Crystal record: Ti2TaFe (P4/mmm)

The starting structure is a calculated one from the Alexandria database (agm001116246).

r2SCAN: meta-GGA DFT (our DFT code), gave the structure
HSE06: hybrid DFT (our DFT code), at the r2SCAN geometry
PBEsol: plane-wave DFT (our DFT code), relaxed for itself
PET-OMat-S: machine-learned potential, relaxed for itself

Computing times, on virtual CPUs of a shared AMD EPYC server
Method | k-points | One run
r2SCAN (our DFT code) | 12×12×6 | 30 s on 1 CPU
r2SCAN (VASP) | 12×12×6 | not given
PBEsol (our DFT code) | 12×12×6 | 20 s on 1 CPU
r2SCAN+rVV10 (our DFT code) | 12×12×6 | 20 s on 1 CPU
HSE06 (our DFT code) | 11×11×6 | 32 s on 4 CPUs
PET-OMat-S | n/a | under 1 s on 1 CPU
One run is the wall time to compute the 4-atom cell from scratch, at fixed geometry with those k-points, plus any analysis of its bands, orbitals and charges, which differs between methods.

The properties listed below are for a state with no moment on Fe. The Fermi velocity is from interpolated bands, which at times puts it 10 to 20% too low. HSE06 tends to make a metal's bands too wide and its moments too large, so a GGA is often nearer to measurement. The density of states is a broadened average over interpolated bands, and can be 20% or more from the value at the Fermi level itself.

The crystal is tetragonal (P4/mmm). Its primitive cell in POSCAR format:
Ti2TaFe
1.0
2.9706 0 0
0 2.9706 0
0 0 6.8633
Ti Fe Ta
2 1 1
Direct
0 0 0.2879
0 0 0.7121
0.5 0.5 0.5
0.5 0.5 0

At 0 K, PBEsol finds no imaginary vibration at the zone centre.

Formation energy (eV/atom): r2SCAN gives −0.063, PBEsol gives −0.190, PET-OMat-S gives −0.164
Volume per atom (Å³): r2SCAN gives 15.14, PBEsol gives 14.74, PET-OMat-S gives 15.29
Bulk modulus (GPa): PBEsol gives 178, PET-OMat-S gives 157
Density of states at E_F (states/eV per atom): r2SCAN gives 0.75, HSE06 gives 0.57, PBEsol gives 0.81
Shear modulus (GPa): PBEsol gives 66, PET-OMat-S gives 59
Debye temperature from elasticity (K): PBEsol gives 362, PET-OMat-S gives 344
Highest phonon at Γ (cm⁻¹): PBEsol gives 304, PET-OMat-S gives 298
Mean Fermi velocity (10⁵ m/s): r2SCAN gives 3.6, HSE06 gives 4.2, PBEsol gives 3.5

It has no band gap in r2SCAN. It has none in HSE06 either. The force field EAM has no result, as it relaxes the parent to another structure.